Computed properties of Sr2BiTaO6 (Fm-3m)

Sr2BiTaO6 was derived from Ba2BiTaO6 (Fm-3m) by replacing Ba by Sr.

VASP relaxed the cell in HSE06, with PBE PAW potentials (O, Sr_sv, Ta_pv, Bi_d), a 520 eV cutoff, Gaussian smearing of 0.02 eV, 25% exact exchange screened at 0.2 1/Å, and energies, forces and stresses corrected to twice the k-points along each axis by r2SCAN's change. A copy was also relaxed with r2SCAN (VASP) and the machine-learned potential MACE-MPA-0.

Computing times, on virtual CPUs of a shared Intel Xeon server
Method | k-points | One run
HSE06 (VASP) | 3×3×3 | 6.1 min on 6 CPUs
r2SCAN (VASP) | 5×5×5 | 2.5 min on 1 CPU
MGGAC (VASP) | 5×5×5 | 2.5 min on 1 CPU
TPSS (VASP) | 5×5×5 | 3.1 min on 1 CPU
DD-r2SCANH (VASP) | 3×3×3 | 3.5 min on 6 CPUs
MACE-MPA-0 | n/a | under 1 s on 1 CPU
One run is the wall time to compute the 10-atom cell from scratch, at fixed geometry with those k-points, plus any analysis of its bands, orbitals and charges, which differs between methods. One run of DD-r2SCANH (VASP) leaves out the run for its permittivity. Semilocal runs correct the energies, forces and stresses of HSE06 (VASP) for a coarse k-mesh, and a single run's time leaves them out.

A machine-learned potential finds that this structure, once disturbed, distorts and gains at least 105 meV per atom. Spin-orbit coupling is left out of the properties listed below, though the crystal holds Bi. The HSE06 k-mesh is coarse, which can put its gap about 0.05 eV off.

The crystal is cubic (Fm-3m). Its primitive cell in fractional coordinates:
a, b, c = 6.011, 6.011, 6.011 Å; α, β, γ = 60°, 60°, 60°
O 0.732 0.268 0.268
O 0.268 0.732 0.732
O 0.268 0.732 0.268
O 0.732 0.268 0.732
O 0.268 0.268 0.732
O 0.732 0.732 0.268
Sr 0.25 0.25 0.25
Sr 0.75 0.75 0.75
Ta 0.5 0.5 0.5
Bi 0 0 0

Property | Method and value
Band gap (eV) | HSE06 gives 3.31, r2SCAN gives 2.64
Formation energy (eV/atom) | HSE06 gives −2.502, r2SCAN gives −2.684, MACE-MPA-0 gives −2.591
Volume per atom (Å³) | HSE06 gives 15.36, r2SCAN gives 15.44, MACE-MPA-0 gives 15.95
Harmonic-mean electron mass (m_e) | HSE06 gives 0.583, r2SCAN gives 0.633
Harmonic-mean hole mass (m_e) | HSE06 gives 0.34, r2SCAN gives 0.35
Highest TO phonon at Γ (cm⁻¹) | MACE-MPA-0 gives 791

In HSE06 the gap is direct.

At 0 K, PBEsol in the program GPAW finds it unstable, with imaginary vibration at the zone centre (down to 206i cm⁻¹).